Tetragonal NaCu2SbS4 from first principles

This crystal was derived from AgCu2SbS4 (I-42m) by replacing Ag by Na.

VASP relaxed the cell in r2SCAN, with PBE PAW potentials (Na_pv, S, Cu, Sb), a 520 eV cutoff, Gaussian smearing of 0.1 eV. That geometry also served for the hybrid HSE06 (VASP). A copy was also relaxed with PBEsol (VASP) and the machine-learned potential PET-MAD-S 1.6.

Computing times, on virtual CPUs of a shared Intel Xeon server
Method | k-points | One run
r2SCAN (VASP) | 9×9×9 | not given
r2SCAN (GPAW) | 9×9×9 | 5.5 min on 8 CPUs
PBEsol (VASP) | 9×9×9 | not given
HSE06 (VASP) | 8×8×8 | not given
SCAN0 (VASP) | 3×3×3 | not given
PET-MAD-S 1.6 | n/a | under 1 s on 1 CPU
One run is the wall time to compute the 8-atom cell from scratch, at fixed geometry with those k-points, plus any analysis of its bands, orbitals and charges, which differs between methods. HSE06 (VASP) takes its exact exchange from every second k-point along each axis. Semilocal runs correct the energies, forces and stresses of SCAN0 (VASP) for a coarse k-mesh, and a single run's time leaves them out.

Spin-orbit coupling is left out of the properties listed below, though the crystal holds Sb. The formation energy's elemental references include the S8 molecule.

{"space_group": "I-42m (No. 121)", "abc_angstrom": [5.804, 5.804, 10.281], "angles": [90, 90, 90], "sites": [["S", "8i", 0.2719, 0.2719, 0.145], ["Cu", "4d", 0, 0.5, 0.25], ["Na", "2a", 0, 0, 0], ["Sb", "2b", 0, 0, 0.5]]}

Na has 4 S at 2.68 Å; Cu has 4 S at 2.33 Å; Sb has 4 S at 2.39 Å.

Property | r2SCAN | HSE06 | PBEsol | PET-MAD-S 1.6
Band gap (eV) | 0.57 | 1.42 | 0.25 | n/a
Formation energy (eV/atom) | −0.502 | n/a | −0.396 | −0.516
Volume per atom (Å³) | 21.65 | n/a | 21.29 | 21.65
Bulk modulus (GPa) | n/a | n/a | n/a | 56

In r2SCAN the gap is direct; the valence edge is mainly Cu d and S p; the conduction edge is mainly S p, S s and Sb s. SCAN0 typically makes a semiconductor's gap 0.7 eV too wide. The hybrid SCAN0 in the program VASP disagrees on the band gap, giving 2.17 eV.

At 0 K, PET-MAD-S 1.6 finds no imaginary vibration in a supercell of 64 atoms.